Relaxed structures: TaWSi4

In TaWSi4, every Si atom was replaced by Al or Ge. Each began in the structure of TaWSi4, and the atoms and the lattice relaxed within its symmetry.

TaWSi4 (P4/mmm), relaxed in PBEsol (our DFT code):
{"group": "P4/mmm", "cell": {"a": 3.225, "c": 7.988}, "sites": [["Si", "2g", 0, 0, 0.3363], ["Si", "2h", 0.5, 0.5, 0.1703], ["Ta", "1a", 0, 0, 0], ["W", "1d", 0.5, 0.5, 0.5]]}

TaWSi4 (P4/mmm), relaxed in RPBE (GPAW):
{"group": "P4/mmm", "cell": {"a": 3.27, "c": 8.084}, "sites": [["Si", "2g", 0, 0, 0.3365], ["Si", "2h", 0.5, 0.5, 0.1706], ["Ta", "1a", 0, 0, 0], ["W", "1d", 0.5, 0.5, 0.5]]}

TaWAl4 (P4/mmm), unstable to distortion according to a learned potential, relaxed in RPBE (GPAW):
{"group": "P4/mmm", "cell": {"a": 3.22, "c": 9.437}, "sites": [["Al", "2g", 0, 0, 0.3485], ["Al", "2h", 0.5, 0.5, 0.1844], ["Ta", "1a", 0, 0, 0], ["W", "1d", 0.5, 0.5, 0.5]]}

TaWAl4 (P4/mmm), unstable to distortion according to a learned potential, relaxed in r2SCAN (our DFT code):
{"group": "P4/mmm", "cell": {"a": 3.171, "c": 9.373}, "sites": [["Al", "2g", 0, 0, 0.3489], ["Al", "2h", 0.5, 0.5, 0.1855], ["Ta", "1a", 0, 0, 0], ["W", "1d", 0.5, 0.5, 0.5]]}

TaWGe4 (P4/mmm), relaxed in PBEsol (our DFT code):
{"group": "P4/mmm", "cell": {"a": 3.33, "c": 8.31}, "sites": [["Ge", "2g", 0, 0, 0.3385], ["Ge", "2h", 0.5, 0.5, 0.1659], ["Ta", "1a", 0, 0, 0], ["W", "1d", 0.5, 0.5, 0.5]]}

TaWGe4 (P4/mmm), relaxed in RPBE (GPAW):
{"group": "P4/mmm", "cell": {"a": 3.388, "c": 8.452}, "sites": [["Ge", "2g", 0, 0, 0.3391], ["Ge", "2h", 0.5, 0.5, 0.1657], ["Ta", "1a", 0, 0, 0], ["W", "1d", 0.5, 0.5, 0.5]]}

TaWGe4 (P4/mmm), relaxed in r2SCAN (our DFT code):
{"group": "P4/mmm", "cell": {"a": 3.349, "c": 8.316}, "sites": [["Ge", "2g", 0, 0, 0.3391], ["Ge", "2h", 0.5, 0.5, 0.1657], ["Ta", "1a", 0, 0, 0], ["W", "1d", 0.5, 0.5, 0.5]]}

TaWGe4 (P4/mmm), held on the lattice of TaWSi4, relaxed in PBEsol (our DFT code):
{"group": "P4/mmm", "cell": {"a": 3.225, "c": 7.988}, "sites": [["Ge", "2g", 0, 0, 0.3364], ["Ge", "2h", 0.5, 0.5, 0.1673], ["Ta", "1a", 0, 0, 0], ["W", "1d", 0.5, 0.5, 0.5]]}

TaWGe4 (P4/mmm), held on the lattice of TaWSi4, relaxed in RPBE (GPAW):
{"group": "P4/mmm", "cell": {"a": 3.27, "c": 8.084}, "sites": [["Ge", "2g", 0, 0, 0.3367], ["Ge", "2h", 0.5, 0.5, 0.1674], ["Ta", "1a", 0, 0, 0], ["W", "1d", 0.5, 0.5, 0.5]]}

TaWGe4 (P4/mmm), held on the lattice of TaWSi4, relaxed in r2SCAN (our DFT code):
{"group": "P4/mmm", "cell": {"a": 3.236, "c": 7.979}, "sites": [["Ge", "2g", 0, 0, 0.3368], ["Ge", "2h", 0.5, 0.5, 0.1673], ["Ta", "1a", 0, 0, 0], ["W", "1d", 0.5, 0.5, 0.5]]}
